Trigonal Pd4Cu3 from first principles

Pd4Cu3 was derived from Pt4Cu3 (R3) by replacing Pt by Pd.

Our DFT code relaxed the cell in r2SCAN, with our DFT code's soft PAW datasets, plane waves to 500 eV, Gaussian smearing of 0.1 eV. That geometry also served for PBEsol+SOC (VASP). A copy was also relaxed with PBEsol (our DFT code) and the machine-learned potential SevenNet-0.

Computing times, on virtual CPUs of a shared AMD EPYC server
Method | k-points | One run
r2SCAN (our DFT code) | 8×8×8 | 1.7 min on 1 CPU
PBEsol (our DFT code) | 8×8×8 | 59 s on 1 CPU
PBEsol+SOC (VASP) | 8×8×8 | not given
rMS-RPBEl (VASP) | 8×8×8 | not given
r2SCAN (our DFT code, second run) | 8×8×8 | 55 s on 1 CPU
SevenNet-0 | n/a | under 1 s on 1 CPU
PBEsol+DMFT (w2dynamics) | 8×8×8 | not given
One run is the wall time to compute the 7-atom cell from scratch, at fixed geometry with those k-points, plus any analysis of its bands, orbitals and charges, which differs between methods. DMFT's k-points and times are for primitive cells, which can have fewer atoms, and one run covers its bands and all the iterations of its loop.

The density of states is a broadened average over interpolated bands, and can be 20% or more from the value at the Fermi level itself.

Formation energy (eV/atom): r2SCAN gives −0.088, PBEsol gives −0.074, SevenNet-0 gives −0.074
Volume per atom (Å³): r2SCAN gives 13.57, PBEsol gives 13.30, SevenNet-0 gives 14.02
Bulk modulus (GPa): PBEsol gives 188, SevenNet-0 gives 157
Density of states at E_F (states/eV per atom): r2SCAN gives 0.73, PBEsol gives 0.86, PBEsol+SOC gives 0.85
Shear modulus (GPa): PBEsol gives 56, SevenNet-0 gives 31
Debye temperature from elasticity (K): PBEsol gives 320, SevenNet-0 gives 243
Highest phonon at Γ (cm⁻¹): r2SCAN gives 225, PBEsol gives 234, SevenNet-0 gives 192

It has no band gap in r2SCAN, and the states at the Fermi level are mainly Pd d. Dynamical mean-field theory (PBEsol+DMFT in w2dynamics; U = 5.1 eV and J = 0.7 eV on Pd d) describes the paramagnet at 600 K. Such results depend on U and J. The paramagnet is a Fermi liquid. It has a mass enhancement of 1.0 and no large unscreened d moment.

At 0 K, r2SCAN finds no imaginary vibration at the zone centre.

The crystal is trigonal (R3). Its primitive cell in POSCAR format:
Pd4Cu3
1.0
3.5463 2.0474 2.1805
-3.5463 2.0474 2.1805
0 -4.0949 2.1805
Cu Pd
3 4
Direct
0.1359 0.2809 0.5645
0.5645 0.1359 0.2809
0.2809 0.5645 0.1359
0.0072 0.0072 0.0072
0.7041 0.4171 0.8466
0.8466 0.7041 0.4171
0.4171 0.8466 0.7041